Relaxed structures: Sr2GeO4

In Sr2GeO4, one O atom in 16 (site 3 of 4) was replaced by H, Si or Br. All runs used one cell of 28 atoms, in which the atoms and the lattice relaxed.

H substituting for O (site 3 of 4) in Sr2GeO4 (P21/c), 1 in 16, spin-polarized, relaxed in HSE06:
28
Lattice="5.8648 0.054 -0.0596 0.0669 7.201 -0.0193 0.712 -0.0183 9.9313" pbc="T T T"
O 1.319 3.444 0.528
O 3.872 1.201 0.644
Sr 1.363 1.086 0.704
Ge 1.608 5.127 0.793
O 5.982 5.953 1.286
O 2.908 5.422 1.929
Sr 4.691 3.616 1.961
Sr 4.505 7.166 2.854
O 0.416 1.704 3
O 3.161 2.477 3.598
Ge 1.732 1.588 4.159
O 5.196 4.995 4.231
Sr 1.881 4.806 4.302
O 2.398 7.18 4.469
H 5.361 0.22 5.186
Sr 4.687 2.661 5.603
O 1.301 2.402 5.665
Ge 4.84 5.832 5.817
O 3.432 4.713 6.283
O 6.267 5.401 6.826
Sr 2.086 7.199 7.005
O 3.678 1.744 7.86
Sr 1.893 3.6 7.897
O 6.437 1.271 8.525
Ge 4.935 2.03 9.055
Sr 5.166 6.06 9.125
O 2.653 5.956 9.202
O 5.175 3.716 9.346

H substituting for O (site 3 of 4) in Sr2GeO4 (P21/c), 1 in 16, spin-polarized, relaxed in PBEsol:
28
Lattice="5.8262 0.0509 -0.0565 0.063 7.149 -0.025 0.7121 -0.0265 9.8773" pbc="T T T"
O 1.294 3.389 0.53
Sr 1.348 1.051 0.709
O 3.845 1.182 0.663
Ge 1.594 5.082 0.785
O 5.922 5.92 1.279
Sr 4.667 3.592 1.949
O 2.898 5.39 1.926
Sr 4.463 7.123 2.839
O 0.391 1.7 2.98
O 3.151 2.458 3.574
Ge 1.713 1.561 4.145
O 5.157 4.931 4.181
Sr 1.866 4.744 4.27
O 2.407 7.098 4.447
H 5.411 0.235 5.141
Sr 4.655 2.652 5.575
O 1.301 2.392 5.663
Ge 4.805 5.807 5.765
O 3.383 4.693 6.258
O 6.225 5.341 6.792
Sr 2.073 7.126 6.956
O 3.647 1.708 7.798
Sr 1.874 3.562 7.86
O 6.415 1.241 8.48
Ge 4.902 2.009 9.008
O 2.63 5.907 9.126
Sr 5.133 6.027 9.067
O 5.138 3.706 9.294

H substituting for O (site 3 of 4) in Sr2GeO4 (P21/c), 1 in 16, spin-polarized, relaxed in r2SCAN:
28
Lattice="5.852 0.0526 -0.0641 0.065 7.1898 -0.0265 0.7027 -0.0283 9.9197" pbc="T T T"
O 1.31 3.428 0.548
Sr 1.362 1.066 0.712
O 3.884 1.208 0.654
Ge 1.601 5.118 0.785
O 5.968 5.95 1.286
Sr 4.688 3.614 1.947
O 2.916 5.435 1.898
Sr 4.487 7.168 2.848
O 0.399 1.726 3.01
O 3.159 2.464 3.581
Ge 1.727 1.58 4.154
O 5.157 4.974 4.207
Sr 1.868 4.776 4.276
O 2.383 7.151 4.436
H 5.387 0.219 5.184
Sr 4.679 2.659 5.604
O 1.32 2.39 5.672
Ge 4.815 5.826 5.795
O 3.4 4.713 6.279
O 6.238 5.358 6.796
Sr 2.069 7.166 6.973
O 3.652 1.707 7.859
Sr 1.875 3.578 7.895
O 6.42 1.254 8.503
Ge 4.919 2.017 9.04
Sr 5.141 6.056 9.1
O 2.614 5.928 9.169
O 5.156 3.71 9.306

Si substituting for O (site 3 of 4) in Sr2GeO4 (P21/c), 1 in 16, relaxed in HSE06:
28
Lattice="5.9088 0.0484 -0.3131 0.0603 7.7194 0.0648 0.2948 0.0939 10.0849" pbc="T T T"
Sr 1.205 1.526 0.731
O 1.008 4.002 0.71
Ge 1.6 5.649 0.739
O 3.868 1.616 0.895
O 0.246 6.683 1.219
Sr 4.61 3.879 1.736
O 2.969 5.829 1.854
Sr 4.645 7.659 2.579
O 0.361 1.833 3.169
O 2.99 2.952 3.537
O 5.462 5.167 3.957
Sr 2.015 5.27 4.15
Ge 1.787 1.865 4.189
O 2.476 0.185 4.33
Sr 4.936 2.951 5.113
Ge 4.853 5.914 5.526
Si 3.842 0.267 5.593
O 1.353 2.4 5.805
O 3.607 4.7 6.025
O 0.282 5.759 7.012
Sr 1.367 0.318 7.359
Sr 2.084 4.124 7.852
O 5.585 1.203 8.619
O 2.658 1.857 8.659
Sr 4.837 6.332 8.911
O 4.437 3.911 9.22
O 2.369 6.285 9.208
Ge 4.271 2.159 9.263

Si substituting for O (site 3 of 4) in Sr2GeO4 (P21/c), 1 in 16, relaxed in PBEsol:
28
Lattice="5.8863 0.0469 -0.2995 0.0573 7.6479 0.0354 0.3109 0.0555 9.9653" pbc="T T T"
O 1.016 3.899 0.627
Sr 1.208 1.444 0.703
Ge 1.57 5.571 0.705
O 3.878 1.58 0.89
O 0.171 6.57 1.18
Sr 4.601 3.855 1.691
O 2.927 5.777 1.845
Sr 4.611 7.578 2.559
O 0.365 1.803 3.127
O 3.026 2.904 3.482
O 5.408 5.131 3.842
Sr 1.99 5.196 4.115
Ge 1.8 1.837 4.152
O 2.468 0.138 4.381
Sr 4.946 2.965 5.067
Ge 4.846 5.884 5.45
Si 3.89 0.317 5.604
O 1.373 2.418 5.768
O 3.569 4.686 5.964
O 0.336 5.63 6.88
Sr 1.383 0.254 7.215
Sr 2.067 4.023 7.777
O 5.625 1.147 8.484
O 2.669 1.762 8.531
Sr 4.807 6.258 8.768
Ge 4.288 2.095 9.13
O 4.425 3.862 9.083
O 2.355 6.225 9.061

Si substituting for O (site 3 of 4) in Sr2GeO4 (P21/c), 1 in 16, relaxed in r2SCAN:
28
Lattice="5.9073 0.0421 -0.2977 0.0518 7.6882 0.0521 0.3177 0.077 10.022" pbc="T T T"
Sr 1.22 1.451 0.717
O 1.045 3.923 0.651
Ge 1.556 5.599 0.728
O 3.923 1.601 0.882
O 0.144 6.565 1.199
Sr 4.614 3.894 1.713
O 2.9 5.829 1.865
Sr 4.616 7.622 2.585
O 0.386 1.804 3.156
O 3.033 2.906 3.506
O 5.406 5.153 3.889
Ge 1.81 1.853 4.179
Sr 1.985 5.222 4.173
O 2.471 0.163 4.422
Sr 4.956 2.962 5.118
Ge 4.855 5.899 5.488
Si 3.909 0.286 5.616
O 1.388 2.452 5.781
O 3.598 4.706 6.022
O 0.338 5.682 6.891
Sr 1.398 0.283 7.262
Sr 2.059 4.056 7.844
O 5.662 1.215 8.538
O 2.719 1.791 8.591
Sr 4.808 6.328 8.821
O 4.456 3.905 9.14
O 2.336 6.277 9.147
Ge 4.325 2.145 9.189
